Nb3Co4B7 (Cmcm)

The starting structure is Materials Project mp-4212.

Method
VASP relaxed the atoms and the lattice in PBE, with PBE PAW potentials (B, Co, Nb_pv), a 520 eV cutoff, Gaussian smearing of 0.1 eV and 8×3×8 k-points along the computed cell's own vectors. The spins are collinear and spin–orbit coupling is left out, so no moment has an orbital part. An atom's moment is the part within a sphere round it, so the atoms' moments needn't add up to the cell's. In a test, a search of spin orders like the one below ended with antiparallel spins for three in four known antiferromagnets, and with parallel ones for seven in eight ferromagnets.

Computing times, on virtual CPUs of a shared server
Method | k-points | Work | Runs | Total CPU time
PBE (VASP) | 8×3×8 | 1 cell of 28 atoms, relaxed | 4 | 8.1 h
A total includes any relaxation, mostly from another method's geometry, and further runs for band edges, spin states, other properties or references, whose cells and meshes can differ.

The PBE formation energy is against the pure elements, each relaxed by the same method, and has no fitted corrections. In a test on known compounds, such values lay typically 0.05 eV per atom from measured enthalpies, and over 0.18 in one case of ten. It doesn't show whether the crystal is stable against other compounds.

Results
Net spin moment of the 28-atom cell: PBE gives 0.88 μB
Formation energy: PBE gives −0.590 eV/atom
Volume: PBE gives 9.36 Å³ per atom

In PBE the state given has parallel spins, and no gap or one of under 0.1 eV. Its spins started with sizes of 2.5 μB on Co. The crystal was first relaxed from a start with parallel spins, and two other patterns of signs were then tried at that geometry. The first state is the one given. The nearest other had no atom with a moment of 0.1 μB or more, with a net moment of 0.00 μB for this cell, and lay within 1 meV per atom of Co of it, above or below. So small a difference leaves the true order open. The relaxation kept the symmetry of the atoms and their starting spins. Any distortions of under 0.02 Å were then averaged out.

Structure
The crystal is orthorhombic (Cmcm). Its 28-atom cell in POSCAR format:
Nb3Co4B7
1.0
3.2046 0 0
0 0 8.8886
1.6023 -9.1986 0
B Co Nb
14 8 6
Direct
0.0447 0.25 0.9106
0.9553 0.75 0.0894
0.1097 0.6477 0.7806
0.8903 0.3523 0.2194
0.8903 0.1477 0.2194
0.1097 0.8523 0.7806
0.2897 0.6447 0.4205
0.7103 0.3553 0.5795
0.7103 0.1447 0.5795
0.2897 0.8553 0.4205
0.0154 0.5934 0.9692
0.9846 0.4066 0.0308
0.9846 0.0934 0.0308
0.0154 0.9066 0.9692
0.4579 0.25 0.0843
0.5421 0.75 0.9157
0.1564 0.25 0.6871
0.8436 0.75 0.3129
0.199 0.5054 0.602
0.801 0.4946 0.398
0.801 0.0054 0.398
0.199 0.9946 0.602
0.3021 0.25 0.3958
0.6979 0.75 0.6042
0.419 0.5551 0.162
0.581 0.4449 0.838
0.581 0.0551 0.838
0.419 0.9449 0.162

Spin moments in μB, in the same order of atoms:
PBE: 0.00 0.00 0.00 0.00 0.00 0.00 0.00 0.00 0.00 0.00 0.00 0.00 0.00 0.00 0.03 0.03 0.14 0.14 0.11 0.11 0.11 0.11 0.03 0.03 0.00 0.00 0.00 0.00

Experiment
The measured lattice constant a is 3.202 Å (Crystallography Open Database entry 1511666, 1986), while PBE gives 3.205 Å. The measured lattice constant b is 18.432 Å (Crystallography Open Database entry 1511666, 1986), while PBE gives 18.397 Å. The measured lattice constant c is 8.917 Å (Crystallography Open Database entry 1511666, 1986), while PBE gives 8.889 Å.